Cubic Sr6N2BiAs from first principles

This crystal was built from Sr3NSb (Pm-3m) by replacing 50% of the Sb by Bi in an ordered pattern, then replacing Sb by As.

The geometry is from PBE (VASP, 520 eV cutoff) under symmetry constraints. Single-point runs followed with the hybrid HSE06@PBE (GPAW). Values from the machine-learned potential PET-OMAD-S and r2SCAN (VASP) follow a separate relaxation.

Computing times, on virtual CPUs of a shared server
Method | k-points | One run
PBE (VASP) | 4×4×4 | not given
r2SCAN (VASP) | 4×4×4 | not given
HSE06@PBE (GPAW) | 2×2×2 | 2.1 min on 4 CPUs
PET-OMAD-S | n/a | under 1 s on 1 CPU
One run is the wall time to compute the 10-atom cell from scratch, at fixed geometry with those k-points, plus any analysis of its bands, orbitals and charges, which differs between methods.

Spin-orbit coupling is left out of the properties listed below, though the crystal holds Bi.

data_Sr6N2BiAs
_symmetry_space_group_name_H-M 'Fm-3m'
_symmetry_Int_Tables_number 225
_cell_length_a 10.385
_cell_length_b 10.385
_cell_length_c 10.385
_cell_angle_alpha 90
_cell_angle_beta 90
_cell_angle_gamma 90
loop_
_atom_site_label
_atom_site_fract_x
_atom_site_fract_y
_atom_site_fract_z
N1 0.25 0.25 0.25
Sr1 0 0.25 0.25
Bi1 0 0 0
As1 0 0 0.5

At 0 K, PBE finds it unstable, with imaginary vibration at the zone centre (down to 31i cm⁻¹).

Property | PBE | HSE06@PBE | PET-OMAD-S | r2SCAN
Band gap (eV) | 0.36 | 1.31 | n/a | 0.68
Formation energy (eV/atom) | −0.867 | n/a | −0.948 | n/a
Volume per atom (Å³) | 28.00 | n/a | 26.64 | 27.56
Bulk modulus (GPa) | 45 | n/a | 42 | 50
Harmonic-mean electron mass (m_e) | 0.116 | n/a | n/a | n/a
Harmonic-mean hole mass (m_e) | 0.14 | n/a | n/a | n/a
Shear modulus (GPa) | 38 | n/a | 43 | 41
Debye temperature from elasticity (K) | 298 | n/a | 312 | 311
Highest TO phonon at Γ (cm⁻¹) | 382 | n/a | 416 | n/a

In PBE the gap is direct; the valence edge is mainly N p.